Relaxed structures: Ta2W3Mo2

Films of Ta2W3Mo2 were cut with (0001) or (10-11) faces. Each has the bulk's composition, and bare surfaces. Indices refer to the conventional cell of the ordered crystal (R-3m). The in-plane lattice was held at the bulk's, and all atoms relaxed.

Ta2W3Mo2 (R-3m), relaxed in r2SCAN+SOC:
{"group": "R-3m", "cell": {"a": 4.509, "c": 19.438}, "sites": [["Mo", "6c", 0, 0, 0.2854], ["Ta", "6c", 0, 0, 0.4266], ["W", "3a", 0, 0, 0], ["W", "6c", 0, 0, 0.1448]]}

The (0001) surface of Ta2W3Mo2 (R-3m), 12.9 Å film, relaxed in r2SCAN:
14
Lattice="4.5085 0 0 -2.2542 3.9045 0 0 0 25.0112" pbc="T T F"
W 2.254 1.301 6.795
Ta 0 2.603 7.511
Mo 0 0 8.233
W 2.254 1.301 9.282
Mo 0 2.603 10.178
Ta 0 0 11.085
W 2.254 1.301 12.086
W 0 2.603 12.925
Ta 0 0 13.926
Mo 2.254 1.301 14.834
W 0 2.603 15.729
Mo 0 0 16.779
Ta 2.254 1.301 17.5
W 0 2.603 18.217

The (0001) surface of Ta2W3Mo2 (R-3m), 12.9 Å film, relaxed in PBEsol:
14
Lattice="4.4871 0 0 -2.2435 3.8859 0 0 0 25.0112" pbc="T T F"
W 2.244 1.295 6.839
Ta 0 2.591 7.536
Mo 0 0 8.253
W 2.244 1.295 9.315
Mo 0 2.591 10.194
Ta 0 0 11.094
W 2.244 1.295 12.085
W 0 2.591 12.927
Ta 0 0 13.918
Mo 2.244 1.295 14.817
W 0 2.591 15.696
Mo 0 0 16.758
Ta 2.244 1.295 17.476
W 0 2.591 18.173

The (0001) surface of Ta2W3Mo2 (R-3m), 12.9 Å film, relaxed in r2SCAN+SOC:
14
Lattice="4.5091 0 0 -2.2545 3.905 0 0 0 25.0112" pbc="T T F"
W 2.255 1.302 6.792
Ta 0 2.603 7.511
Mo 0 0 8.236
W 2.255 1.302 9.286
Mo 0 2.603 10.181
Ta 0 0 11.084
W 2.255 1.302 12.086
W 0 2.603 12.925
Ta 0 0 13.927
Mo 2.255 1.302 14.83
W 0 2.603 15.725
Mo 0 0 16.775
Ta 2.255 1.302 17.5
W 0 2.603 18.219

The (10-11) surface of Ta2W3Mo2 (R-3m), 11.4 Å film, relaxed in r2SCAN:
21
Lattice="4.5085 0 0 -2.2542 6.6091 0 0 0 23.8702" pbc="T T F"
Ta 2.254 4.357 6.696
Mo 0 0.433 7.142
W 0 3.124 7.663
W 0 5.845 8.125
W 2.254 1.993 8.576
Mo 2.254 4.673 9.223
Ta 0 0.75 9.721
Ta 0 3.527 10.305
Mo 0 6.236 10.827
W 2.254 2.301 11.38
W 2.254 5.064 11.935
W 0 1.218 12.49
Mo 0 3.893 13.044
Ta 0 6.601 13.566
Ta 2.254 2.769 14.149
Mo 2.254 5.456 14.648
W 0 1.526 15.294
W 0 4.283 15.745
W 2.254 0.395 16.207
Mo 2.254 3.087 16.729
Ta 2.254 5.772 17.174

The (10-11) surface of Ta2W3Mo2 (R-3m), 11.4 Å film, relaxed in PBEsol:
21
Lattice="4.4871 0 0 -2.2435 6.5627 0 0 0 23.8702" pbc="T T F"
Ta 2.244 4.331 6.718
Mo 0 0.428 7.179
W 0 3.106 7.679
W 0 5.804 8.142
W 2.244 1.977 8.589
Mo 2.244 4.642 9.239
Ta 0 0.747 9.741
Ta 0 3.503 10.312
Mo 0 6.192 10.833
W 2.244 2.289 11.381
W 2.244 5.029 11.935
W 0 1.206 12.489
Mo 0 3.865 13.038
Ta 0 6.554 13.558
Ta 2.244 2.747 14.13
Mo 2.244 5.415 14.631
W 0 1.517 15.281
W 0 4.253 15.729
W 2.244 0.389 16.191
Mo 2.244 3.067 16.691
Ta 2.244 5.726 17.152

The (10-11) surface of Ta2W3Mo2 (R-3m), 11.4 Å film, relaxed in r2SCAN+SOC:
21
Lattice="4.5091 0 0 -2.2545 6.6088 0 0 0 23.8702" pbc="T T F"
Ta 2.255 4.362 6.695
Mo 0 0.434 7.142
W 0 3.124 7.66
W 0 5.844 8.127
W 2.255 1.995 8.578
Mo 2.255 4.673 9.223
Ta 0 0.752 9.721
Ta 0 3.529 10.305
Mo 0 6.237 10.828
W 2.255 2.3 11.378
W 2.255 5.064 11.935
W 0 1.219 12.493
Mo 0 3.891 13.042
Ta 0 6.599 13.565
Ta 2.255 2.767 14.149
Mo 2.255 5.455 14.647
W 0 1.524 15.292
W 0 4.285 15.744
W 2.255 0.396 16.21
Mo 2.255 3.085 16.728
Ta 2.255 5.766 17.175
